Relaxed structures: Ge2As2Te5

The amount of Cl in Ge2As2Te5 was varied, by putting it in place of one Te atom (next to 3 As) in cells of 36 and 9 atoms. In each cell the atoms and the lattice relaxed.

Ge2As2Te5 (P-3m1), relaxed in BEEF-vdW (VASP):
{"group": "P-3m1", "cell": {"a": 4.197, "c": 17.288}, "sites": [["As", "2c", 0, 0, 0.3162], ["Ge", "2d", "1/3", "2/3", 0.8952], ["Te", "1a", 0, 0, 0], ["Te", "2d", "1/3", "2/3", 0.2066], ["Te", "2d", "1/3", "2/3", 0.5945]]}

Cl substituting for Te (next to 3 As) in Ge2As2Te5 (P-3m1), 5% Cl, relaxed in r2SCAN+rVV10 (VASP):
{"group": "P3m1", "cell": {"a": 8.23, "c": 16.684}, "sites": [["As", "1c", "2/3", "1/3", 0.3244], ["As", "1c", "2/3", "1/3", 0.6825], ["As", "3d", 0.1665, 0.333, 0.6766], ["As", "3d", 0.1734, 0.3467, 0.3166], ["Cl", "1a", 0, 0, 0.408], ["Ge", "1a", 0, 0, 0.1142], ["Ge", "1b", "1/3", "2/3", 0.9], ["Ge", "3d", 0.3297, 0.1649, 0.8882], ["Ge", "3d", 0.5046, 0.0093, 0.1005], ["Te", "1a", 0, 0, 0.7923], ["Te", "1b", "1/3", "2/3", 0.219], ["Te", "1b", "1/3", "2/3", 0.586], ["Te", "1c", "2/3", "1/3", 0.0028], ["Te", "3d", 0.003, 0.5015, 0.4131], ["Te", "3d", 0.167, 0.3339, 0.003], ["Te", "3d", 0.3331, 0.1665, 0.588], ["Te", "3d", 0.3338, 0.1669, 0.2098], ["Te", "3d", 0.5001, 0.0002, 0.7944]]}

Cl substituting for Te (next to 3 As) in Ge2As2Te5 (P-3m1), 5% Cl, relaxed in rev-vdW-DF2 (VASP):
{"group": "P3m1", "cell": {"a": 8.321, "c": 16.443}, "sites": [["As", "1c", "2/3", "1/3", 0.3286], ["As", "1c", "2/3", "1/3", 0.6737], ["As", "3d", 0.1668, 0.3335, 0.6719], ["As", "3d", 0.1717, 0.3434, 0.3211], ["Cl", "1a", 0, 0, 0.4116], ["Ge", "1a", 0, 0, 0.1125], ["Ge", "1b", "1/3", "2/3", 0.8942], ["Ge", "3d", 0.3298, 0.1649, 0.8871], ["Ge", "3d", 0.5043, 0.0086, 0.1021], ["Te", "1a", 0, 0, 0.7894], ["Te", "1b", "1/3", "2/3", 0.2242], ["Te", "1b", "1/3", "2/3", 0.5793], ["Te", "1c", "2/3", "1/3", 0.0034], ["Te", "3d", 0.002, 0.501, 0.4208], ["Te", "3d", 0.1669, 0.3337, 0.0045], ["Te", "3d", 0.3314, 0.1657, 0.5804], ["Te", "3d", 0.3334, 0.1667, 0.2158], ["Te", "3d", 0.5001, 0.0002, 0.7908]]}

Cl substituting for Te (next to 3 As) in Ge2As2Te5 (P-3m1), 5% Cl, relaxed in BEEF-vdW (VASP) (doubtful: the cells may differ in a second way, such as a distortion that only some of them made, so their differences needn't come from the stated change):
{"group": "P3m1", "cell": {"a": 8.449, "c": 17.497}, "sites": [["As", "1c", "2/3", "1/3", 0.341], ["As", "1c", "2/3", "1/3", 0.6963], ["As", "3d", 0.1632, 0.3264, 0.6651], ["As", "3d", 0.1716, 0.3433, 0.3147], ["Cl", "1a", 0, 0, 0.399], ["Ge", "1a", 0, 0, 0.1349], ["Ge", "1b", "1/3", "2/3", 0.9221], ["Ge", "3d", 0.3321, 0.166, 0.878], ["Ge", "3d", 0.5046, 0.0091, 0.093], ["Te", "1a", 0, 0, 0.7913], ["Te", "1b", "1/3", "2/3", 0.2282], ["Te", "1b", "1/3", "2/3", 0.5865], ["Te", "1c", "2/3", "1/3", 0.0047], ["Te", "3d", 0.0052, 0.5026, 0.4126], ["Te", "3d", 0.1669, 0.3339, 0.0052], ["Te", "3d", 0.3326, 0.1663, 0.2164], ["Te", "3d", 0.3365, 0.1682, 0.5894], ["Te", "3d", 0.5027, 0.0055, 0.7908]]}

Cl substituting for Te (next to 3 As) in Ge2As2Te5 (P-3m1), 20% Cl, relaxed in r2SCAN+rVV10 (VASP) (doubtful: two programs disagree under rev-vdW-DF2):
9
Lattice="2.0777 -3.5987 0 2.0777 3.5987 0 0 0 16.2951" pbc="T T T"
Te 0 0 0.246
Ge 2.078 -1.2 1.679
Te 2.078 1.2 3.824
As 0 0 5.27
Cl 2.078 -1.2 6.827
Te 2.078 1.2 9.339
As 0 0 10.692
Te 2.078 -1.2 12.926
Ge 2.078 1.2 14.377

Cl substituting for Te (next to 3 As) in Ge2As2Te5 (P-3m1), 20% Cl, relaxed in rev-vdW-DF2 (VASP) (doubtful: two programs disagree under rev-vdW-DF2):
9
Lattice="2.0991 -3.6357 0 2.0991 3.6357 0 0 0 16.0816" pbc="T T T"
Te 0 0 0.221
Ge 2.099 -1.212 1.676
Te 2.099 1.212 3.795
As 0 0 5.243
Cl 2.099 -1.212 6.786
Te 2.099 1.212 9.176
As 0 0 10.564
Te 2.099 -1.212 12.697
Ge 2.099 1.212 14.169

Cl substituting for Te (next to 3 As) in Ge2As2Te5 (P-3m1), 20% Cl, relaxed in BEEF-vdW (VASP) (doubtful: the cells may differ in a second way, such as a distortion that only some of them made, so their differences needn't come from the stated change):
9
Lattice="2.1076 -3.6505 0 2.1076 3.6505 0 0 0 17.6042" pbc="T T T"
Te 0 0 0.337
Ge 2.108 -1.217 1.791
Te 2.108 1.217 4.303
As 0 0 5.755
Cl 2.108 -1.217 7.352
Te 2.108 1.217 10.071
As 0 0 11.391
Te 2.108 -1.217 13.976
Ge 2.108 1.217 15.441
